MgHfFe2Pt2 (Imm2)

The starting structure is that of ScIr2 (Fd-3m), with Sc replaced by equal parts of Mg and Hf and Ir replaced by equal parts of Fe and Pt in one ordered arrangement.

Structure relaxed by PBE in the program VASP. Relaxed separately: the machine-learned potential MACE-MPA-0.

Computing times, on virtual CPUs of a shared server
Method | k-points | One run
PBE (VASP) | 11×11×11 | 3.6 min on 16 CPUs
MACE-MPA-0 | n/a | under 1 s on 1 CPU
One run is the wall time to compute the 6-atom cell from scratch, at fixed geometry with those k-points, plus any analysis of its bands, orbitals and charges, which differs between methods.

The density of states is a broadened average over interpolated bands, and can be 20% or more from the value at the Fermi level itself. Bulk MgHfFe2Pt2 was computed with parallel spins. At its relaxed geometry under PBE, one antiparallel start ends about 245 meV per magnetic atom higher, and no other order was tried. The k-mesh alone can make changes of about 3% in the density of states, so its trend here is hardly resolved.

data_MgHfFe2Pt2
_symmetry_space_group_name_H-M 'Imm2'
_symmetry_Int_Tables_number 44
_cell_length_a 4.829
_cell_length_b 5.379
_cell_length_c 7.276
_cell_angle_alpha 90
_cell_angle_beta 90
_cell_angle_gamma 90
loop_
_atom_site_label
_atom_site_fract_x
_atom_site_fract_y
_atom_site_fract_z
Mg1 0 0 0.9909
Fe1 0.249 0 0.6268
Hf1 0.5 0 0.2536
Pt1 0 0.2506 0.376

Property | PBE | MACE-MPA-0
Formation energy (eV/atom) | −0.538 | −0.524
Spin moment per atom (μB) | 0.81 | n/a
Volume per atom (Å³) | 15.75 | 15.67
Bulk modulus (GPa) | n/a | 174
Density of states at E_F (states/eV per atom) | 0.73 | n/a

It has no band gap in PBE.

At 0 K, MACE-MPA-0 finds a vibration that is very soft or unstable.